Relaxed structures: LiO

Hydrostatic pressure was applied to LiO. The atoms and the lattice relaxed at each pressure.

LiO (P63/mmc), relaxed in r2SCAN+rVV10 (VASP):
{"group": "P6_3/mmc", "cell": {"a": 3.093, "c": 7.552}, "sites": [["Li", "2a", 0, 0, 0], ["Li", "2c", "1/3", "2/3", 0.25], ["O", "4f", "1/3", "2/3", 0.6482]]}

LiO (P63/mmc), relaxed in BLYP+D3(BJ) (SIESTA):
{"group": "P6_3/mmc", "cell": {"a": 3.112, "c": 7.488}, "sites": [["Li", "2a", 0, 0, 0], ["Li", "2c", "1/3", "2/3", 0.25], ["O", "4f", "1/3", "2/3", 0.6444]]}

LiO (P63/mmc), at 1.5 GPa, relaxed in PBEsol (Quantum ESPRESSO):
{"group": "P6_3/mmc", "cell": {"a": 3.105, "c": 7.518}, "sites": [["Li", "2a", 0, 0, 0], ["Li", "2c", "1/3", "2/3", 0.25], ["O", "4f", "1/3", "2/3", 0.6482]]}

LiO (P63/mmc), at 1.5 GPa, relaxed in PBE (VASP):
{"group": "P6_3/mmc", "cell": {"a": 3.138, "c": 7.617}, "sites": [["Li", "2a", 0, 0, 0], ["Li", "2c", "1/3", "2/3", 0.25], ["O", "4f", "1/3", "2/3", 0.6484]]}

LiO (P63/mmc), at 1.5 GPa, relaxed in r2SCAN+rVV10 (VASP):
{"group": "P6_3/mmc", "cell": {"a": 3.078, "c": 7.51}, "sites": [["Li", "2a", 0, 0, 0], ["Li", "2c", "1/3", "2/3", 0.25], ["O", "4f", "1/3", "2/3", 0.6477]]}

LiO (P63/mmc), at 1.5 GPa, relaxed in BLYP+D3(BJ) (SIESTA):
{"group": "P6_3/mmc", "cell": {"a": 3.093, "c": 7.436}, "sites": [["Li", "2a", 0, 0, 0], ["Li", "2c", "1/3", "2/3", 0.25], ["O", "4f", "1/3", "2/3", 0.6438]]}

LiO (P63/mmc), at 3 GPa, relaxed in PBEsol (Quantum ESPRESSO):
{"group": "P6_3/mmc", "cell": {"a": 3.088, "c": 7.469}, "sites": [["Li", "2a", 0, 0, 0], ["Li", "2c", "1/3", "2/3", 0.25], ["O", "4f", "1/3", "2/3", 0.6477]]}

LiO (P63/mmc), at 3 GPa, relaxed in PBE (VASP):
{"group": "P6_3/mmc", "cell": {"a": 3.121, "c": 7.566}, "sites": [["Li", "2a", 0, 0, 0], ["Li", "2c", "1/3", "2/3", 0.25], ["O", "4f", "1/3", "2/3", 0.6479]]}

LiO (P63/mmc), at 3 GPa, relaxed in r2SCAN+rVV10 (VASP):
{"group": "P6_3/mmc", "cell": {"a": 3.064, "c": 7.469}, "sites": [["Li", "2a", 0, 0, 0], ["Li", "2c", "1/3", "2/3", 0.25], ["O", "4f", "1/3", "2/3", 0.6472]]}

LiO (P63/mmc), at 3 GPa, relaxed in BLYP+D3(BJ) (SIESTA):
{"group": "P6_3/mmc", "cell": {"a": 3.075, "c": 7.394}, "sites": [["Li", "2a", 0, 0, 0], ["Li", "2c", "1/3", "2/3", 0.25], ["O", "4f", "1/3", "2/3", 0.6434]]}

LiO (P63/mmc), at 4.5 GPa, relaxed in PBEsol (Quantum ESPRESSO):
{"group": "P6_3/mmc", "cell": {"a": 3.073, "c": 7.425}, "sites": [["Li", "2a", 0, 0, 0], ["Li", "2c", "1/3", "2/3", 0.25], ["O", "4f", "1/3", "2/3", 0.6472]]}

LiO (P63/mmc), at 4.5 GPa, relaxed in PBE (VASP):
{"group": "P6_3/mmc", "cell": {"a": 3.104, "c": 7.519}, "sites": [["Li", "2a", 0, 0, 0], ["Li", "2c", "1/3", "2/3", 0.25], ["O", "4f", "1/3", "2/3", 0.6473]]}

LiO (P63/mmc), at 4.5 GPa, relaxed in r2SCAN+rVV10 (VASP):
{"group": "P6_3/mmc", "cell": {"a": 3.051, "c": 7.431}, "sites": [["Li", "2a", 0, 0, 0], ["Li", "2c", "1/3", "2/3", 0.25], ["O", "4f", "1/3", "2/3", 0.6468]]}

LiO (P63/mmc), at 4.5 GPa, relaxed in BLYP+D3(BJ) (SIESTA):
{"group": "P6_3/mmc", "cell": {"a": 3.058, "c": 7.357}, "sites": [["Li", "2a", 0, 0, 0], ["Li", "2c", "1/3", "2/3", 0.25], ["O", "4f", "1/3", "2/3", 0.643]]}

LiO (P63/mmc), at 6 GPa, relaxed in PBEsol (Quantum ESPRESSO):
{"group": "P6_3/mmc", "cell": {"a": 3.058, "c": 7.384}, "sites": [["Li", "2a", 0, 0, 0], ["Li", "2c", "1/3", "2/3", 0.25], ["O", "4f", "1/3", "2/3", 0.6467]]}

LiO (P63/mmc), at 6 GPa, relaxed in PBE (VASP):
{"group": "P6_3/mmc", "cell": {"a": 3.089, "c": 7.476}, "sites": [["Li", "2a", 0, 0, 0], ["Li", "2c", "1/3", "2/3", 0.25], ["O", "4f", "1/3", "2/3", 0.6469]]}

LiO (P63/mmc), at 6 GPa, relaxed in r2SCAN+rVV10 (VASP):
{"group": "P6_3/mmc", "cell": {"a": 3.038, "c": 7.393}, "sites": [["Li", "2a", 0, 0, 0], ["Li", "2c", "1/3", "2/3", 0.25], ["O", "4f", "1/3", "2/3", 0.6464]]}

LiO (P63/mmc), at 6 GPa, relaxed in BLYP+D3(BJ) (SIESTA):
{"group": "P6_3/mmc", "cell": {"a": 3.043, "c": 7.323}, "sites": [["Li", "2a", 0, 0, 0], ["Li", "2c", "1/3", "2/3", 0.25], ["O", "4f", "1/3", "2/3", 0.6427]]}
